Relaxed structures: Sc2InGaN4

In Sc2InGaN4, every In atom was replaced by Al or Y. Each began in the structure of Sc2InGaN4, and the atoms and the lattice relaxed within its symmetry.

Sc2InGaN4 (Pmmm), relaxed in PBEsol (VASP):
{"group": "Pmmm", "cell": {"a": 3.135, "b": 4.522, "c": 6.305}, "sites": [["Ga", "1c", 0, 0, 0.5], ["In", "1a", 0, 0, 0], ["N", "1e", 0, 0.5, 0], ["N", "1g", 0, 0.5, 0.5], ["N", "2s", 0.5, 0, 0.271], ["Sc", "2t", 0.5, 0.5, 0.2568]]}

Sc2YGaN4 (Pmmm), held on the lattice of Sc2InGaN4, relaxed in PBEsol (VASP):
{"group": "Pmmm", "cell": {"a": 3.135, "b": 4.522, "c": 6.305}, "sites": [["Ga", "1c", 0, 0, 0.5], ["N", "1e", 0, 0.5, 0], ["N", "1g", 0, 0.5, 0.5], ["N", "2s", 0.5, 0, 0.2711], ["Sc", "2t", 0.5, 0.5, 0.2609], ["Y", "1a", 0, 0, 0]]}

Sc2YGaN4 (Pmmm), held on the lattice of Sc2InGaN4, relaxed in r2SCAN (VASP):
{"group": "Pmmm", "cell": {"a": 3.152, "b": 4.535, "c": 6.34}, "sites": [["Ga", "1c", 0, 0, 0.5], ["N", "1e", 0, 0.5, 0], ["N", "1g", 0, 0.5, 0.5], ["N", "2s", 0.5, 0, 0.2723], ["Sc", "2t", 0.5, 0.5, 0.2615], ["Y", "1a", 0, 0, 0]]}
